Trigonal Pt3S2 from first principles

Pt3S2 was built from Pd3S2 (R32) by replacing Pd by Pt.

How was it computed?
r2SCAN: meta-GGA DFT (our DFT code), gave the structure
MACE-MPA-0: machine-learned potential, relaxed for itself
r2SCAN-L: meta-GGA DFT (VASP), relaxed for itself
HISS: hybrid DFT (our DFT code), relaxed for itself

Computing times, on virtual CPUs of a shared AMD EPYC server
Method | k-points | One run
r2SCAN (our DFT code) | 8×8×8 | 39 s on 1 CPU
r2SCAN (VASP) | 8×8×8 | not given
rSCAN (VASP) | 8×8×8 | not given
r2SCAN-L (VASP) | 8×8×8 | not given
HSE06 (our DFT code) | 7×7×7 | 33 s on 4 CPUs
HISS (our DFT code) | 7×7×7 | 45 s on 4 CPUs
MACE-MPA-0 | n/a | under 1 s on 1 CPU
One run is the wall time to compute the 5-atom cell from scratch, at fixed geometry with those k-points, plus any analysis of its bands, orbitals and charges, which differs between methods.

A machine-learned potential finds that this structure, once disturbed, distorts and gains at least 125 meV per atom. The formation energy's elemental references include the S8 molecule. HISS tends to make a metal's bands too wide and its moments too large, so a GGA is often nearer to measurement. r2SCAN-L is an orbital-free form of r2SCAN, which takes the density's Laplacian in place of the kinetic energy density. HISS is a doubly range-separated hybrid on PBE, with exact exchange only at middle range. The density of states is a broadened average over interpolated bands, and can be 20% or more from the value at the Fermi level itself.

Where are the atoms?
The crystal is trigonal (R32). Its primitive cell in POSCAR format:
Pt3S2
1.0
3.072 1.7736 2.6134
-3.072 1.7736 2.6134
0 -3.5472 2.6134
S Pt
2 3
Direct
0.2567 0.2567 0.2567
0.7433 0.7433 0.7433
0.7434 0.2566 0
0 0.7434 0.2566
0.2566 0 0.7434

What does the calculation predict?
Property | r2SCAN | MACE-MPA-0 | r2SCAN-L | HISS
Formation energy (eV/atom) | −0.062 | −0.023 | −0.026 | n/a
Volume per atom (Å³) | 17.09 | 17.09 | 17.54 | 16.63
Density of states at E_F (states/eV per atom) | 0.35 | n/a | 0.39 | 0.27
Highest phonon at Γ (cm⁻¹) | 290 | 255 | n/a | 313

It has no band gap in r2SCAN. It has none in HSE06 or HISS either.

What is known of its stability?
At 0 K, r2SCAN finds no imaginary vibration at the zone centre, though PBEsol in our DFT code finds almost no stiffness against one strain.